ZrRu2In (Fm-3m)

ZrRu2In was built from HfRu2In (Fm-3m) by replacing Hf by Zr.

How was it computed?
The geometry is from r2SCAN (our DFT code, 500 eV cutoff) under symmetry constraints. Values from PBEsol (our DFT code) follow a separate relaxation.

Computing times, on virtual CPUs of a shared AMD EPYC server
Method | k-points | One run
r2SCAN (our DFT code) | 9×9×9 | 15 s on 1 CPU
PBEsol (our DFT code) | 9×9×9 | 13 s on 1 CPU
TM (VASP) | 9×9×9 | not given
rSCAN (GPAW) | 9×9×9 | not given
HSE06 (our DFT code) | 7×7×7 | 29 s on 2 CPUs
HISS (our DFT code) | 7×7×7 | 30 s on 2 CPUs
PBEsol+DMFT (w2dynamics) | 16×16×16 | not given
One run is the wall time to compute the 4-atom cell from scratch, at fixed geometry with those k-points, plus any analysis of its bands, orbitals and charges, which differs between methods. DMFT's k-points and times are for primitive cells, which can have fewer atoms, and one run covers its bands and all the iterations of its loop.

The plasma energy is the unscreened one, from the bands' slopes on the Fermi surface, which was sampled on a fine grid of its own, and not on the k-mesh. It is not the plasmon's energy, which is shifted by transitions between bands. Among metals that have been measured, Drude fits to optical data mostly come within 10% of such values for simple and noble metals. They are up to about 40% lower for transition metals and their compounds, and lower still for strongly correlated ones. The resistivity is only the part that phonons cause in a perfect, ordered crystal, by the Boltzmann equation with harmonic phonons and no thermal expansion. ABINIT's is scaled to our DFT code's PBEsol plasma energy. In tests, half of 74 compounds measured 1.1 to 2 times r2SCAN's value, or 1.2 to 2.1 times PBEsol's, in part from their defects. A quarter measured more, carbides often several times as much, and a few about a third less than was computed.

What does the calculation predict?
Property | Method and value
Formation energy (eV/atom) | r2SCAN gives −0.455, PBEsol gives −0.365
Volume per atom (Å³) | r2SCAN gives 16.77, PBEsol gives 16.43
Resistivity from phonons at 300 K (mean over directions), in μΩ cm | r2SCAN gives 27.8, PBEsol gives 27.2
Drude plasma energy (mean over directions), in eV | r2SCAN gives 4.29, PBEsol gives 4.22

It has no band gap in r2SCAN, and the states at the Fermi level are mainly Ru d. It has none in HSE06 or HISS either. Dynamical mean-field theory (PBEsol+DMFT in w2dynamics; U = 4.7 eV and J = 0.62 eV on Ru d) describes the paramagnet at 600 K. Such results depend on U and J. The paramagnet is a Fermi liquid. It has a mass enhancement of 1.2 and no large unscreened d moment.

What is known of its stability?
At 0 K, r2SCAN finds no imaginary vibration in a supercell of 256 atoms.

Where are the atoms?
data_ZrRu2In
_symmetry_space_group_name_H-M 'Fm-3m'
_symmetry_Int_Tables_number 225
_cell_length_a 6.45
_cell_length_b 6.45
_cell_length_c 6.45
_cell_angle_alpha 90
_cell_angle_beta 90
_cell_angle_gamma 90
loop_
_atom_site_label
_atom_site_fract_x
_atom_site_fract_y
_atom_site_fract_z
Ru1 0.25 0.25 0.25
In1 0 0 0.5
Zr1 0 0 0